Relaxed structures: MgHgSn2As4

In MgHgSn2As4, one Sn atom in 8 (site 1 of 2) was replaced by Ga or In. All runs used one cell of 32 atoms, in which the atoms and the lattice relaxed.

MgHgSn2As4 (I-4), relaxed in rMS-RPBEl (VASP):
{"group": "I-4", "cell": {"a": 6.177, "c": 12.039}, "sites": [["As", "8g", 0.2483, 0.251, 0.6244], ["Hg", "2c", 0, 0.5, 0.25], ["Mg", "2a", 0, 0, 0], ["Sn", "2b", 0, 0, 0.5], ["Sn", "2d", 0, 0.5, 0.75]]}

Ga substituting for Sn (site 1 of 2) in MgHgSn2As4 (I-4), 1 in 8, relaxed in r2SCAN (VASP):
{"group": "I-4", "cell": {"a": 8.593, "c": 23.946}, "sites": [["As", "8g", 0.0004, 0.7516, 0.812], ["As", "8g", 0.0009, 0.2519, 0.5618], ["As", "8g", 0.0025, 0.7501, 0.3128], ["As", "8g", 0.0059, 0.2393, 0.057], ["Ga", "2a", 0, 0, 0], ["Hg", "8g", 0.2396, 0.7488, 0.1222], ["Mg", "4e", 0, 0, 0.2508], ["Mg", "4f", 0, 0.5, 0.0016], ["Sn", "2b", 0, 0, 0.5], ["Sn", "2c", 0, 0.5, 0.25], ["Sn", "2d", 0, 0.5, 0.75], ["Sn", "8g", 0.2465, 0.248, 0.1237]]}

Ga substituting for Sn (site 1 of 2) in MgHgSn2As4 (I-4), 1 in 8, relaxed in PBEsol (VASP):
{"group": "I-4", "cell": {"a": 8.572, "c": 23.894}, "sites": [["As", "8g", 0.0007, 0.7476, 0.562], ["As", "8g", 0.0013, 0.7502, 0.3132], ["As", "8g", 0.0014, 0.2483, 0.8124], ["As", "8g", 0.0044, 0.2387, 0.0573], ["Ga", "2a", 0, 0, 0], ["Hg", "8g", 0.2402, 0.7485, 0.1223], ["Mg", "4e", 0, 0, 0.2508], ["Mg", "4f", 0, 0.5, 0.0021], ["Sn", "2b", 0, 0, 0.5], ["Sn", "2c", 0, 0.5, 0.25], ["Sn", "2d", 0, 0.5, 0.75], ["Sn", "8g", 0.2467, 0.2478, 0.1236]]}

Ga substituting for Sn (site 1 of 2) in MgHgSn2As4 (I-4), 1 in 8, relaxed in rMS-RPBEl (VASP):
{"group": "I-4", "cell": {"a": 8.656, "c": 24.139}, "sites": [["As", "8g", 0.0002, 0.2494, 0.8127], ["As", "8g", 0.0011, 0.7492, 0.3133], ["As", "8g", 0.0012, 0.7493, 0.5624], ["As", "8g", 0.0034, 0.2388, 0.0576], ["Ga", "2a", 0, 0, 0], ["Hg", "8g", 0.2396, 0.7491, 0.1228], ["Mg", "4e", 0, 0, 0.2506], ["Mg", "4f", 0, 0.5, 0.0015], ["Sn", "2b", 0, 0, 0.5], ["Sn", "2c", 0, 0.5, 0.25], ["Sn", "2d", 0, 0.5, 0.75], ["Sn", "8g", 0.2464, 0.2487, 0.1233]]}

In substituting for Sn (site 1 of 2) in MgHgSn2As4 (I-4), 1 in 8, relaxed in r2SCAN (VASP):
{"group": "I-4", "cell": {"a": 8.62, "c": 24.145}, "sites": [["As", "8g", 0.0016, 0.251, 0.5618], ["As", "8g", 0.0017, 0.7489, 0.8129], ["As", "8g", 0.0023, 0.7536, 0.3103], ["As", "8g", 0.005, 0.2517, 0.0617], ["Hg", "8g", 0.2452, 0.7459, 0.124], ["In", "2a", 0, 0, 0], ["Mg", "4e", 0, 0, 0.2476], ["Mg", "4f", 0, 0.5, 0.001], ["Sn", "2b", 0, 0, 0.5], ["Sn", "2c", 0, 0.5, 0.25], ["Sn", "2d", 0, 0.5, 0.75], ["Sn", "8g", 0.2476, 0.7495, 0.375]]}

In substituting for Sn (site 1 of 2) in MgHgSn2As4 (I-4), 1 in 8, relaxed in PBEsol (VASP):
{"group": "I-4", "cell": {"a": 8.594, "c": 24.116}, "sites": [["As", "8g", 0, 0.7487, 0.5621], ["As", "8g", 0.0001, 0.2513, 0.8133], ["As", "8g", 0.0012, 0.754, 0.3106], ["As", "8g", 0.0029, 0.251, 0.062], ["Hg", "8g", 0.2454, 0.2539, 0.3757], ["In", "2a", 0, 0, 0], ["Mg", "4e", 0, 0, 0.2472], ["Mg", "4f", 0, 0.5, 0.0012], ["Sn", "2b", 0, 0, 0.5], ["Sn", "2c", 0, 0.5, 0.25], ["Sn", "2d", 0, 0.5, 0.75], ["Sn", "8g", 0.2477, 0.7495, 0.3751]]}

In substituting for Sn (site 1 of 2) in MgHgSn2As4 (I-4), 1 in 8, relaxed in rMS-RPBEl (VASP):
{"group": "I-4", "cell": {"a": 8.682, "c": 24.329}, "sites": [["As", "8g", 0, 0.7525, 0.3109], ["As", "8g", 0.0003, 0.2521, 0.8134], ["As", "8g", 0.0004, 0.2499, 0.5624], ["As", "8g", 0.0037, 0.2506, 0.0622], ["Hg", "8g", 0.2451, 0.746, 0.1238], ["In", "2a", 0, 0, 0], ["Mg", "4e", 0, 0, 0.2475], ["Mg", "4f", 0, 0.5, 0.001], ["Sn", "2b", 0, 0, 0.5], ["Sn", "2c", 0, 0.5, 0.25], ["Sn", "2d", 0, 0.5, 0.75], ["Sn", "8g", 0.2474, 0.7494, 0.3747]]}
